Na6CS (R-3m)

The starting structure is that of Na3As (Fm-3m), with As replaced by equal parts of C and S in one ordered arrangement.

PBEsol: plane-wave DFT (VASP), gave the structure

Computing times, on virtual CPUs of a shared server
Method | k-points | One run
PBEsol (VASP) | 10×10×10 | 2.7 min on 2 CPUs
TPSS (VASP) | 10×10×10 | 4.8 min on 6 CPUs
One run is the wall time to compute the 8-atom cell from scratch, at fixed geometry with those k-points, plus any analysis of its bands, orbitals and charges, which differs between methods.

A machine-learned potential finds that this structure, once disturbed, distorts and gains at least 140 meV per atom. The density of states is a broadened average over interpolated bands, and can be 20% or more from the value at the Fermi level itself. The formation energy's elemental references include diamond-cubic C and the S8 molecule.

Property | PBEsol
Formation energy (eV/atom) | 0.246
Volume per atom (Å³) | 19.45
Density of states at E_F (states/eV per atom) | 0.16

It has no band gap in PBEsol. The machine-learned potential PET-OMat-S has no result, as it relaxes the crystal to another structure.

In PBEsol it is unstable against its elements.

The crystal is trigonal (R-3m). Its primitive cell in POSCAR format:
Na6CS
1.0
-4.8083 0 0
2.4042 -4.1641 0
2.4042 1.388 7.7701
C Na S
1 6 1
Direct
0 0 0
0.2267 0.1133 0.34
0.4922 0.7461 0.2383
0.7373 0.3686 0.1059
0.2627 0.6314 0.8941
0.5078 0.2539 0.7617
0.7733 0.8867 0.66
0 0.5 0.5